Relaxed structures: BaV2P4O14

In BaV2P4O14, one O atom in 28 (site 5 of 7) was replaced by F, S or Cl. All runs used one cell of 42 atoms, in which the atoms and the lattice relaxed.

BaV2P4O14 (P-1), spin-polarized, relaxed in r2SCAN:
{"group": "P-1", "cell": {"a": 6.15, "b": 6.306, "c": 7.91, "alpha": 96.41, "beta": 101.31, "gamma": 105.62}, "sites": [["Ba", "1a", 0, 0, 0], ["O", "2i", 0.0629, 0.6761, 0.2608], ["O", "2i", 0.218, 0.6463, 0.9677], ["O", "2i", 0.2604, 0.6016, 0.6589], ["O", "2i", 0.3109, 0.3611, 0.243], ["O", "2i", 0.336, 0.3143, 0.846], ["O", "2i", 0.4329, 0.023, 0.2179], ["O", "2i", 0.4729, 0.2316, 0.5214], ["P", "2i", 0.1855, 0.4703, 0.8098], ["P", "2i", 0.4796, 0.2467, 0.3342], ["V", "2i", 0.379, 0.6945, 0.2298]]}

F substituting for O (site 5 of 7) in BaV2P4O14 (P-1), 1 in 28, spin-polarized, relaxed in PBEsol:
42
Lattice="-4.5222 -6.076 0.0086 4.5972 -1.3099 7.5894 -3.3339 4.6951 7.6756" pbc="T T T"
Ba -0.03 0.021 0.061
O -1.809 -2.073 1.172
O -3.563 -4.189 1.82
P -2.465 -4.996 2.543
O -3.294 -2.085 3.659
O -2.812 -5.305 3.979
O -4.972 -3.351 4.999
P -3.613 -2.398 5.087
O -0.357 -5.088 5.518
O -2.14 0.937 5.598
O -2.558 -3.231 5.839
V -2.27 -5.215 5.854
O 2.374 -1.129 5.934
V -4.156 0.8 5.937
O -3.927 -1.212 5.99
P -1.082 1.848 6.125
P 0.77 -4.28 6.151
F 0.113 0.802 6.452
O 0.331 -3.448 7.356
O -1.317 2.649 7.368
O -1.941 -5.338 7.859
Ba -1.88 -1.451 7.876
O -3.621 0.757 7.907
O -3.446 -3.501 8.81
P -2.3 -4.497 9.089
P -3.998 1.636 9.111
V 0.853 -3.506 9.32
O -5.533 -1.523 9.339
O 0.553 -1.533 9.288
O -0.717 0.536 9.443
V -0.839 2.554 9.417
O -1.131 -3.704 9.646
O -2.813 2.436 9.633
P 0.351 -0.305 10.173
O 1.734 0.549 10.209
O -4.455 0.606 10.265
O -0.389 2.654 11.302
O 0.035 -0.609 11.614
O -2.061 1.447 12.699
P -0.71 2.333 12.739
O 0.376 1.513 13.464
O -1.431 -0.577 14.137

F substituting for O (site 5 of 7) in BaV2P4O14 (P-1), 1 in 28, spin-polarized, relaxed in r2SCAN:
42
Lattice="-4.5174 -6.0895 -0.0033 4.643 -1.3355 7.6352 -3.307 4.7031 7.6711" pbc="T T T"
O -1.789 -2.108 1.164
O -3.549 -4.208 1.824
P -2.458 -5.019 2.54
O -3.274 -2.081 3.673
O -2.805 -5.332 3.963
O -4.93 -3.361 5.011
P -3.583 -2.402 5.094
O -0.291 -5.136 5.559
O -2.114 0.962 5.595
O -2.529 -3.23 5.831
V -2.254 -5.247 5.864
V -4.138 0.802 5.923
O -3.911 -1.225 5.991
O 2.368 -1.17 5.964
P -1.056 1.856 6.13
P 0.812 -4.308 6.172
F 0.119 0.809 6.468
O 0.386 -3.471 7.366
O -1.295 2.642 7.37
Ba 4.598 -1.304 7.683
O -1.893 -5.36 7.898
Ba -1.819 -1.461 7.878
O -3.574 0.759 7.914
O -3.392 -3.539 8.827
P -2.249 -4.524 9.117
P -3.955 1.62 9.117
O -5.487 -1.526 9.331
O 0.631 -1.544 9.321
V 0.918 -3.536 9.363
V -0.799 2.549 9.443
O -0.66 0.509 9.49
O -1.087 -3.737 9.674
O -2.784 2.409 9.661
P 0.411 -0.326 10.205
O 1.772 0.543 10.244
O -4.432 0.595 10.253
O -0.335 2.656 11.338
O 0.098 -0.649 11.635
O -1.984 1.409 12.715
P -0.658 2.32 12.763
O 0.434 1.507 13.472
O -1.348 -0.573 14.174

S substituting for O (site 5 of 7) in BaV2P4O14 (P-1), 1 in 28, spin-polarized, relaxed in PBEsol:
42
Lattice="-4.5469 -6.0676 0.032 4.6416 -1.3515 7.6038 -3.4037 4.6972 7.6882" pbc="T T T"
O -1.829 -2.015 1.259
O -3.475 -4.211 1.84
P -2.346 -4.996 2.544
O -3.358 -2.112 3.703
O -2.646 -5.305 3.987
O -5.076 -3.259 5.081
O 1.239 -3.154 5.117
P -3.704 -2.401 5.143
O -2.403 1.254 5.529
O -0.381 -4.997 5.594
V -2.314 -5.224 5.883
O -2.662 -3.238 5.91
O 2.584 -1.099 5.906
V -4.236 0.841 5.918
O -3.941 -1.145 5.994
P -1.121 1.779 6.142
P 0.789 -4.252 6.204
S 0.05 0.16 6.316
O -1.309 2.617 7.415
O 0.416 -3.504 7.478
Ba -7.861 -1.342 7.718
O -1.898 -5.342 7.862
O -3.734 0.846 7.888
Ba -2.083 -1.438 8.018
O -3.456 -3.58 8.907
P -2.304 -4.584 9.131
P -4.061 1.712 9.118
V 0.858 -3.575 9.405
O 0.414 -1.629 9.354
O -5.452 -1.521 9.363
V -0.856 2.51 9.393
O -0.772 0.509 9.492
O -2.849 2.513 9.59
O -1.121 -3.847 9.737
P 0.293 -0.362 10.19
O 1.718 0.407 10.168
O -4.43 0.643 10.269
O -0.474 2.578 11.293
O -0.03 -0.624 11.641
P -0.756 2.329 12.754
O 0.268 1.466 13.502
O -1.476 -0.574 14.105

S substituting for O (site 5 of 7) in BaV2P4O14 (P-1), 1 in 28, spin-polarized, relaxed in r2SCAN:
42
Lattice="-4.5429 -6.0858 0.0324 4.6833 -1.3901 7.6453 -3.3868 4.7001 7.6778" pbc="T T T"
O -1.778 -2.024 1.253
O -3.456 -4.222 1.862
P -2.318 -5.007 2.546
O -3.305 -2.132 3.708
O -2.602 -5.322 3.981
O -5.014 -3.271 5.089
P -3.651 -2.407 5.145
O 1.268 -3.217 5.161
O -2.37 1.303 5.503
O -0.333 -5.071 5.649
V -2.279 -5.263 5.9
O -2.623 -3.231 5.918
O 2.569 -1.158 5.946
V -4.211 0.835 5.9
O -3.907 -1.155 5.984
P -1.098 1.804 6.13
P 0.829 -4.307 6.242
S 0.05 0.166 6.318
O -1.276 2.623 7.405
O 0.435 -3.574 7.512
Ba -7.866 -1.363 7.699
O -1.876 -5.389 7.906
O -3.677 0.845 7.899
Ba -2.097 -1.471 8.066
O -3.444 -3.657 8.93
P -4.014 1.702 9.115
P -2.279 -4.642 9.171
V 0.901 -3.625 9.441
O 0.469 -1.681 9.391
O -5.395 -1.515 9.351
V -0.821 2.491 9.414
O -0.734 0.452 9.523
O -2.798 2.484 9.598
O -1.128 -3.891 9.789
P 0.322 -0.413 10.216
O 1.732 0.367 10.189
O -4.402 0.644 10.258
O -0.473 2.558 11.32
O 0 -0.688 11.652
P -0.729 2.294 12.778
O 0.312 1.44 13.489
O -1.416 -0.602 14.151

Cl substituting for O (site 5 of 7) in BaV2P4O14 (P-1), 1 in 28, spin-polarized, relaxed in PBEsol:
42
Lattice="-4.5639 -6.0689 0.0329 4.6593 -1.3532 7.5968 -3.417 4.6976 7.6805" pbc="T T T"
Ba -4.55 -6.02 0.102
O -1.832 -2.008 1.231
O -3.501 -4.207 1.843
P -2.367 -4.987 2.546
O -3.323 -2.103 3.696
O -2.697 -5.305 3.982
O -5.021 -3.325 5.026
O 1.299 -3.185 5.101
P -3.65 -2.393 5.131
O -0.331 -5.022 5.514
O -2.359 1.183 5.458
V -2.237 -5.214 5.876
O -2.625 -3.231 5.912
O 2.563 -1.11 5.918
V -4.274 0.835 5.924
O -3.961 -1.179 6.006
P -1.196 1.878 6.075
P 0.808 -4.274 6.182
Cl 0.055 0.248 6.381
O 0.38 -3.519 7.435
O -1.328 2.641 7.364
O -1.894 -5.385 7.89
O -3.727 0.848 7.89
Ba -2.206 -1.453 8.122
O -3.487 -3.623 8.858
P -2.321 -4.601 9.136
P -4.082 1.724 9.11
O 0.389 -1.623 9.321
V 0.842 -3.575 9.366
O -5.464 -1.506 9.351
V -0.869 2.521 9.41
O -0.793 0.506 9.48
O -2.873 2.526 9.587
O -1.167 -3.832 9.754
P 0.27 -0.369 10.18
O 1.697 0.403 10.175
O -4.466 0.659 10.262
O -0.427 2.595 11.301
O -0.046 -0.645 11.628
P -0.725 2.324 12.752
O 0.318 1.476 13.496
O -1.482 -0.595 14.125

Cl substituting for O (site 5 of 7) in BaV2P4O14 (P-1), 1 in 28, spin-polarized, relaxed in r2SCAN:
42
Lattice="-4.5721 -6.0818 0.0248 4.714 -1.3804 7.6412 -3.3987 4.6994 7.673" pbc="T T T"
O -1.803 -2.02 1.213
O -3.486 -4.222 1.851
P -2.348 -5.001 2.537
O -3.293 -2.104 3.704
O -2.667 -5.321 3.962
O -4.973 -3.332 5.036
O 1.341 -3.246 5.126
P -3.612 -2.393 5.133
O -2.344 1.247 5.439
O -0.241 -5.121 5.572
V -2.209 -5.242 5.887
O -2.593 -3.224 5.907
O 2.533 -1.153 5.949
V -4.256 0.841 5.905
O -3.935 -1.181 5.997
P -1.171 1.897 6.067
P 0.862 -4.321 6.211
Cl 0.027 0.238 6.383
O -1.304 2.641 7.353
O 0.425 -3.571 7.454
Ba 0.122 -7.405 7.725
O -1.871 -5.427 7.933
O -3.674 0.866 7.884
Ba -2.214 -1.471 8.186
O -3.461 -3.685 8.872
P -4.043 1.723 9.103
P -2.294 -4.645 9.168
O -5.408 -1.503 9.334
V 0.897 -3.615 9.403
O 0.452 -1.653 9.365
V -0.835 2.508 9.431
O -0.755 0.461 9.538
O -2.845 2.51 9.605
O -1.155 -3.874 9.787
P 0.316 -0.404 10.214
O 1.723 0.381 10.21
O -4.443 0.656 10.235
O -0.392 2.59 11.334
O 0.014 -0.698 11.657
P -0.693 2.303 12.773
O 0.363 1.467 13.497
O -1.378 -0.596 14.173
